Relaxed structures: YOF

In YOF, a fraction x of the Y atoms was replaced by La. Every composition used one cell of 12 atoms with 4 of these sites, and the atoms and the lattice relaxed.

YOF (P4/nmm), relaxed in r2SCAN+D3(BJ) (our DFT code):
{"group": "P4/nmm", "origin": 2, "cell": {"a": 3.823, "c": 5.433}, "sites": [["F", "2b", 0.25, 0.75, 0.5], ["O", "2a", 0.25, 0.75, 0], ["Y", "2c", 0.25, 0.25, 0.7882]]}

YOF (P4/nmm), relaxed in SCAN+rVV10 (VASP):
{"group": "P4/nmm", "origin": 2, "cell": {"a": 3.82, "c": 5.427}, "sites": [["F", "2b", 0.25, 0.75, 0.5], ["O", "2a", 0.25, 0.75, 0], ["Y", "2c", 0.25, 0.25, 0.7879]]}

LaY3O4F4 (I4mm), relaxed in PBEsol (our DFT code):
{"group": "I4mm", "cell": {"a": 5.475, "c": 11.025}, "sites": [["F", "8c", 0.241, 0.241, 0.5028], ["La", "2a", 0, 0, 0.8617], ["O", "8c", 0.2454, 0.2454, 0.2466], ["Y", "2a", 0, 0, 0.3519], ["Y", "4b", 0, 0.5, 0.1444]]}

LaY3O4F4 (I4mm), relaxed in SCAN+rVV10 (VASP):
{"group": "I4mm", "cell": {"a": 5.491, "c": 11.036}, "sites": [["F", "8c", 0.2405, 0.2405, 0.5029], ["La", "2a", 0, 0, 0.8613], ["O", "8c", 0.2454, 0.2454, 0.2467], ["Y", "2a", 0, 0, 0.3525], ["Y", "4b", 0, 0.5, 0.1439]]}

LaYO2F2 (P4mm), relaxed in r2SCAN (our DFT code):
{"group": "P4mm", "cell": {"a": 3.949, "c": 5.668}, "sites": [["F", "2c", 0, 0.5, 0.512], ["La", "1b", 0.5, 0.5, 0.2151], ["O", "2c", 0, 0.5, 0.9863], ["Y", "1a", 0, 0, 0.7885]]}

LaYO2F2 (P4mm), relaxed in PBEsol (our DFT code):
{"group": "P4mm", "cell": {"a": 3.921, "c": 5.627}, "sites": [["F", "2c", 0, 0.5, 0.5111], ["La", "1b", 0.5, 0.5, 0.2157], ["O", "2c", 0, 0.5, 0.9866], ["Y", "1a", 0, 0, 0.7887]]}

LaYO2F2 (P4mm), relaxed in r2SCAN+D3(BJ) (our DFT code):
{"group": "P4mm", "cell": {"a": 3.938, "c": 5.651}, "sites": [["F", "2c", 0, 0.5, 0.5121], ["La", "1b", 0.5, 0.5, 0.2155], ["O", "2c", 0, 0.5, 0.9862], ["Y", "1a", 0, 0, 0.7879]]}

LaYO2F2 (P4mm), relaxed in SCAN+rVV10 (VASP):
{"group": "P4mm", "cell": {"a": 3.932, "c": 5.639}, "sites": [["F", "2c", 0, 0.5, 0.5121], ["La", "1b", 0.5, 0.5, 0.2152], ["O", "2c", 0, 0.5, 0.9867], ["Y", "1a", 0, 0, 0.7874]]}

LaYO2F2 (P4mm), relaxed in LDA (CP2K):
{"group": "P4mm", "cell": {"a": 3.889, "c": 5.578}, "sites": [["F", "2c", 0, 0.5, 0.5122], ["La", "1b", 0.5, 0.5, 0.2178], ["O", "2c", 0, 0.5, 0.985], ["Y", "1a", 0, 0, 0.7877]]}

La3YO4F4 (I4mm), relaxed in PBEsol (our DFT code):
{"group": "I4mm", "cell": {"a": 5.636, "c": 11.38}, "sites": [["F", "8c", 0.2412, 0.2412, 0.0028], ["La", "2a", 0, 0, 0.6383], ["La", "4b", 0, 0.5, 0.358], ["O", "8c", 0.2451, 0.2451, 0.2467], ["Y", "2a", 0, 0, 0.148]]}

La3YO4F4 (I4mm), relaxed in SCAN+rVV10 (VASP):
{"group": "I4mm", "cell": {"a": 5.654, "c": 11.4}, "sites": [["F", "8c", 0.2402, 0.2402, 0.0031], ["La", "2a", 0, 0, 0.6385], ["La", "4b", 0, 0.5, 0.3578], ["O", "8c", 0.2452, 0.2452, 0.2466], ["Y", "2a", 0, 0, 0.1468]]}

LaOF (P4/nmm), relaxed in r2SCAN (our DFT code):
{"group": "P4/nmm", "origin": 2, "cell": {"a": 4.077, "c": 5.826}, "sites": [["F", "2b", 0.25, 0.75, 0.5], ["La", "2c", 0.25, 0.25, 0.7844], ["O", "2a", 0.25, 0.75, 0]]}

LaOF (P4/nmm), relaxed in r2SCAN+D3(BJ) (our DFT code):
{"group": "P4/nmm", "origin": 2, "cell": {"a": 4.065, "c": 5.807}, "sites": [["F", "2b", 0.25, 0.75, 0.5], ["La", "2c", 0.25, 0.25, 0.7839], ["O", "2a", 0.25, 0.75, 0]]}

LaOF (P4/nmm), relaxed in SCAN+rVV10 (VASP):
{"group": "P4/nmm", "origin": 2, "cell": {"a": 4.054, "c": 5.793}, "sites": [["F", "2b", 0.25, 0.75, 0.5], ["La", "2c", 0.25, 0.25, 0.7839], ["O", "2a", 0.25, 0.75, 0]]}

LaOF (P4/nmm), relaxed in LDA (CP2K):
{"group": "P4/nmm", "origin": 2, "cell": {"a": 4.022, "c": 5.738}, "sites": [["F", "2b", 0.25, 0.75, 0.5], ["La", "2c", 0.25, 0.25, 0.7824], ["O", "2a", 0.25, 0.75, 0]]}
